Relaxed structures: GeTi2O6

In GeTi2O6, every Ge atom was replaced by Sn or Hf. Each began in the structure of GeTi2O6, and the atoms and the lattice relaxed within its symmetry.

HfTi2O6 (C222), held on the lattice of GeTi2O6, relaxed in PBE (VASP):
{"group": "C222", "cell": {"a": 5.702, "b": 9.76, "c": 6.221}, "sites": [["Hf", "2c", 0, 0.5, 0.5], ["O", "4g", 0, 0.2121, 0], ["O", "8l", 0.2126, 0.3974, 0.6743], ["Ti", "4k", 0.25, 0.25, 0.8388]]}
